Computed properties of Rb2Sc2Sb2S (I4/mmm)

Rb2Sc2Sb2S was built from Rb2Sc2Bi2Se (I4/mmm) by replacing Se by S, then replacing Bi by Sb.

Structure relaxed by r2SCAN in the program VASP. Also run on that structure: the hybrid HSE06 (VASP). Relaxed separately: PBEsol (GPAW) and the machine-learned potential PET-MAD-S 1.6.

Computing times, on virtual CPUs of a shared Intel Xeon server
Method | k-points | One run
r2SCAN (VASP) | 7×7×7 | not given
r2SCAN (GPAW) | 7×7×7 | 13 min on 8 CPUs
PBEsol (GPAW) | 7×7×7 | 2.8 min on 8 CPUs
LAK (VASP) | 7×7×7 | not given
OFR2 (VASP) | 7×7×7 | not given
HSE06 (VASP) | 6×6×6 | not given
PET-MAD-S 1.6 | n/a | under 1 s on 1 CPU
One run is the wall time to compute the 7-atom cell from scratch, at fixed geometry with those k-points, plus any analysis of its bands, orbitals and charges, which differs between methods. HSE06 (VASP) takes its exact exchange from every second k-point along each axis.

The formation energy's elemental references include the S8 molecule. HSE06 tends to make a metal's bands too wide and its moments too large, so a GGA is often nearer to measurement. The density of states is a broadened average over interpolated bands, and can be 20% or more from the value at the Fermi level itself.

The crystal is tetragonal (I4/mmm). Its primitive cell in fractional coordinates:
a, b, c = 4.951, 4.951, 9.88 Å; α, β, γ = 104.51°, 75.49°, 90°
Sc 0.5 0 0
Sc 0 0.5 0
S 0 0 0
Rb 0.1805 0.8195 0.639
Rb 0.8195 0.1805 0.361
Sb 0.3964 0.6036 0.2072
Sb 0.6036 0.3964 0.7928

Property | r2SCAN | HSE06 | PBEsol | PET-MAD-S 1.6
Formation energy (eV/atom) | −1.238 | n/a | −1.074 | −1.248
Volume per atom (Å³) | 32.36 | n/a | 30.99 | 32.29
Bulk modulus (GPa) | n/a | n/a | n/a | 29
Density of states at E_F (states/eV per atom) | 0.20 | 0.13 | 0.27 | n/a

It has no band gap in r2SCAN, and the states at the Fermi level are mainly Sb p and Sc d. It has none in HSE06 either.

At 0 K, PET-MAD-S 1.6 finds it unstable, with imaginary vibration in a supercell of 28 atoms (down to 75i cm⁻¹).